Ba2Co3P4 (Ibam)

The starting structure is that of Ba2Cu3P4 (Ibam), with Cu replaced by Co.

Method
VASP relaxed the atoms and the lattice in PBE, with PBE PAW potentials (P, Co, Ba_sv_GW), a 520 eV cutoff, Gaussian smearing of 0.1 eV and 5×5×5 k-points along the computed cell's own vectors. The spins are collinear and spin–orbit coupling is left out, so no moment has an orbital part. An atom's moment is the part within a sphere round it, so the atoms' moments needn't add up to the cell's.

Computing times, on virtual CPUs of a shared server
Method | k-points | Work | Runs | Total CPU time
PBE (VASP) | 5×5×5 | 1 cell of 18 atoms, relaxed | 8 | 9.9 h
A total includes any relaxation, mostly from another method's geometry, and further runs for band edges, spin states, other properties or references, whose cells and meshes can differ.

The atoms moved far, or the cell changed much in shape, as it relaxed. So its bonds may not be those of the starting structure. The PBE formation energy is against the pure elements, each relaxed by the same method, and has no fitted corrections. In a test on known compounds, such values lay typically 0.05 eV per atom from measured enthalpies, and over 0.18 in one case of ten. It doesn't show whether the crystal is stable against other compounds.

Structure
The crystal is orthorhombic (Ibam). Its 18-atom cell in POSCAR format:
Ba2Co3P4
1.0
-5.433 6.8507 2.6079
5.433 -6.8507 2.6079
5.433 6.8507 -2.6079
P Co Ba
8 6 4
Direct
0.9057 0.3888 0.2946
0.0943 0.6112 0.7054
0.5943 0.8888 0.4831
0.4057 0.1112 0.5169
0.7027 0.5834 0.2861
0.2973 0.4166 0.7139
0.2027 0.9166 0.1193
0.7973 0.0834 0.8807
0.25 0.75 0.5
0.75 0.25 0.5
0.9391 0.25 0.6891
0.5609 0.25 0.3109
0.4391 0.75 0.6891
0.0609 0.75 0.3109
0.1224 0.2066 0.329
0.8776 0.7934 0.671
0.3776 0.7066 0.0843
0.6224 0.2934 0.9157

Spin moments in μB, in the same order of atoms:
PBE: 0.00 0.00 0.00 0.00 0.00 0.00 0.00 0.00 0.00 0.00 0.00 0.00 0.00 0.00 0.00 0.00 0.00 0.00

Results
Property | Method and value
Net spin moment of the 18-atom cell | PBE gives 0.00 μB
Formation energy | PBE gives −0.787 eV/atom
Volume | PBE gives 21.57 Å³ per atom

In PBE the state given has no atom with a moment of 0.1 μB or more, and no gap or one of under 0.1 eV. Its spins started with sizes of 2.5 μB on Co. The crystal was first relaxed from a start with parallel spins, and two other patterns of signs were then tried at that geometry. Both ended with much the same moments as the first. An order that wasn't tried may lie lower. The relaxation kept the symmetry of the atoms and their starting spins. Any distortions of under 0.02 Å were then averaged out.